Relaxed structures: PdPbF6

In PdPbF6, one Pd atom in 4 was replaced by Cr, Ni or Ga. All runs used one cell of 32 atoms, in which the atoms and the lattice relaxed.

Cr substituting for Pd in PdPbF6 (R-3m), 1 in 4, spin-polarized, relaxed in r2SCAN:
{"group": "R-3m", "cell": {"a": 7.258, "c": 27.853}, "sites": [["Cr", "3a", 0, 0, 0], ["F", "18h", 0.0947, 0.5473, 0.9589], ["F", "18h", 0.0954, 0.5477, 0.4598], ["F", "18h", 0.0956, 0.5478, 0.2097], ["F", "18h", 0.1011, 0.5505, 0.7061], ["Pb", "6c", 0, 0, 0.124], ["Pb", "6c", 0, 0, 0.3747], ["Pd", "3b", 0, 0, 0.5], ["Pd", "6c", 0, 0, 0.2496]]}

Cr substituting for Pd in PdPbF6 (R-3m), 1 in 4, spin-polarized, relaxed in PBEsol:
{"group": "R-3m", "cell": {"a": 7.272, "c": 27.656}, "sites": [["Cr", "3b", 0, 0, 0.5], ["F", "18h", 0.096, 0.548, 0.4594], ["F", "18h", 0.0967, 0.5483, 0.9604], ["F", "18h", 0.0968, 0.5484, 0.7102], ["F", "18h", 0.1022, 0.5511, 0.2065], ["Pb", "6c", 0, 0, 0.1252], ["Pb", "6c", 0, 0, 0.3759], ["Pd", "3a", 0, 0, 0], ["Pd", "6c", 0, 0, 0.2504]]}

Cr substituting for Pd in PdPbF6 (R-3m), 1 in 4, spin-polarized, relaxed in r2SCAN+rVV10:
{"group": "R-3m", "cell": {"a": 7.203, "c": 27.727}, "sites": [["Cr", "3b", 0, 0, 0.5], ["F", "18h", 0.0931, 0.5465, 0.459], ["F", "18h", 0.0939, 0.5469, 0.9599], ["F", "18h", 0.0942, 0.5471, 0.7098], ["F", "18h", 0.0996, 0.5498, 0.2062], ["Pb", "6c", 0, 0, 0.1252], ["Pb", "6c", 0, 0, 0.3761], ["Pd", "3a", 0, 0, 0], ["Pd", "6c", 0, 0, 0.2503]]}

Ni substituting for Pd in PdPbF6 (R-3m), 1 in 4, relaxed in r2SCAN:
{"group": "R-3m", "cell": {"a": 7.257, "c": 27.661}, "sites": [["F", "18h", 0.0937, 0.5468, 0.9589], ["F", "18h", 0.0945, 0.5473, 0.4598], ["F", "18h", 0.0962, 0.5481, 0.2103], ["F", "18h", 0.1077, 0.5539, 0.7055], ["Ni", "3a", 0, 0, 0], ["Pb", "6c", 0, 0, 0.122], ["Pb", "6c", 0, 0, 0.3738], ["Pd", "3b", 0, 0, 0.5], ["Pd", "6c", 0, 0, 0.2494]]}

Ni substituting for Pd in PdPbF6 (R-3m), 1 in 4, relaxed in PBEsol:
{"group": "R-3m", "cell": {"a": 7.272, "c": 27.465}, "sites": [["F", "18h", 0.095, 0.5475, 0.4594], ["F", "18h", 0.0956, 0.5478, 0.9603], ["F", "18h", 0.0975, 0.5487, 0.7108], ["F", "18h", 0.1082, 0.5541, 0.2062], ["Ni", "3b", 0, 0, 0.5], ["Pb", "6c", 0, 0, 0.1262], ["Pb", "6c", 0, 0, 0.3781], ["Pd", "3a", 0, 0, 0], ["Pd", "6c", 0, 0, 0.2506]]}

Ni substituting for Pd in PdPbF6 (R-3m), 1 in 4, relaxed in r2SCAN+rVV10:
{"group": "R-3m", "cell": {"a": 7.197, "c": 27.549}, "sites": [["F", "18h", 0.092, 0.546, 0.4589], ["F", "18h", 0.0931, 0.5465, 0.96], ["F", "18h", 0.0947, 0.5473, 0.7104], ["F", "18h", 0.106, 0.553, 0.2056], ["Ni", "3b", 0, 0, 0.5], ["Pb", "6c", 0, 0, 0.1262], ["Pb", "6c", 0, 0, 0.3779], ["Pd", "3a", 0, 0, 0], ["Pd", "6c", 0, 0, 0.2506]]}

Ga substituting for Pd in PdPbF6 (R-3m), 1 in 4, relaxed in r2SCAN:
{"group": "R-3m", "cell": {"a": 7.245, "c": 27.846}, "sites": [["F", "18h", 0.0936, 0.5468, 0.9583], ["F", "18h", 0.0963, 0.5481, 0.4596], ["F", "18h", 0.0974, 0.5487, 0.2092], ["F", "18h", 0.0988, 0.5494, 0.71], ["Ga", "3b", 0, 0, 0.5], ["Pb", "6c", 0, 0, 0.125], ["Pb", "6c", 0, 0, 0.3854], ["Pd", "3a", 0, 0, 0], ["Pd", "6c", 0, 0, 0.2501]]}

Ga substituting for Pd in PdPbF6 (R-3m), 1 in 4, relaxed in PBEsol:
{"group": "R-3m", "cell": {"a": 7.264, "c": 27.747}, "sites": [["F", "18h", 0.0946, 0.5473, 0.4584], ["F", "18h", 0.0975, 0.5487, 0.7097], ["F", "18h", 0.0976, 0.5488, 0.96], ["F", "18h", 0.1003, 0.5502, 0.2104], ["Ga", "3a", 0, 0, 0], ["Pb", "6c", 0, 0, 0.1144], ["Pb", "6c", 0, 0, 0.3753], ["Pd", "3b", 0, 0, 0.5], ["Pd", "6c", 0, 0, 0.2501]]}

Ga substituting for Pd in PdPbF6 (R-3m), 1 in 4, relaxed in r2SCAN+rVV10:
{"group": "R-3m", "cell": {"a": 7.181, "c": 27.691}, "sites": [["F", "18h", 0.0925, 0.5462, 0.459], ["F", "18h", 0.0948, 0.5474, 0.9597], ["F", "18h", 0.0953, 0.5477, 0.7092], ["F", "18h", 0.0971, 0.5485, 0.2102], ["Ga", "3a", 0, 0, 0], ["Pb", "6c", 0, 0, 0.1155], ["Pb", "6c", 0, 0, 0.3748], ["Pd", "3b", 0, 0, 0.5], ["Pd", "6c", 0, 0, 0.2497]]}
